Monoclinic ZrNbCu2Sn4 from first principles

This crystal was built from ZrNbCu2Sn4 (P4mm) by rearranging the Zr and Nb atoms into a pattern of space group Cm.

Our DFT code relaxed the cell in r2SCAN, with our DFT code's soft PAW datasets, plane waves to 500 eV, Gaussian smearing of 0.1 eV. That geometry also served for the hybrid HSE06 (our DFT code). A copy was also relaxed with PBEsol (our DFT code).

Computing times, on virtual CPUs of a shared AMD EPYC server
Method | k-points | One run
r2SCAN (our DFT code) | 6×6×4 | 3.9 min on 4 CPUs
r2SCAN (VASP) | 6×6×4 | not given
PBEsol (our DFT code) | 6×6×4 | 4.5 min on 2 CPUs
r2SCAN (our DFT code, second run) | 6×6×4 | 2.3 min on 4 CPUs
HSE06 (our DFT code) | 6×6×4 | 3.2 min on 16 CPUs
One run is the wall time to compute the 24-atom cell from scratch, at fixed geometry with those k-points, plus any analysis of its bands, orbitals and charges, which differs between methods.

HSE06 tends to make a metal's bands too wide and its moments too large, so a GGA is often nearer to measurement. The density of states is a broadened average over interpolated bands, and can be 20% or more from the value at the Fermi level itself. The k-mesh alone can make changes of about 3% in the density of states, so its trend here is hardly resolved.

The crystal is monoclinic, Cm (No. 8), with a = 17.363 Å, b = 5.786 Å, c = 9.241 Å, β = 90.1°. Its sites are Cu 4b (0.4086, 0.249, 0.261), 4b (0.0891, 0.250, 0.260), 4b (0.2524, 0.256, 0.260); Zr 2a (0.0019, 0, 0.008), 2a (0.6655, 0, 0.005), 2a (0.4994, 0, 0.507); Nb 2a (0.3335, 0, 0.995), 2a (0.1653, 0, 0.519), 2a (0.8342, 0, 0.520); Sn 2a (0.9992, 0, 0.424), 2a (0.6701, 0, 0.438), 2a (0.3290, 0, 0.442), 2a (0.4975, 0, 0.096), 2a (0.1714, 0, 0.083), 2a (0.8330, 0, 0.076), 4b (0.4168, 0.250, 0.758), 4b (0.0832, 0.249, 0.756), 4b (1/4, 0.250, 0.757).

Method | Formation energy (eV/atom) | Volume per atom (Å³) | Density of states within 0.4 eV of E_F (states/eV per atom)
r2SCAN | −0.176 | 19.34 | 0.31
HSE06 | n/a | n/a | 0.25
PBEsol | −0.242 | 18.87 | 0.34

It has no band gap in r2SCAN, and the states at the Fermi level are mainly Nb d and Zr d. It has none in HSE06 either.

At 0 K, PBEsol finds no imaginary vibration at the zone centre, though the machine-learned potential SevenNet-0 finds a vibration that is very soft or unstable.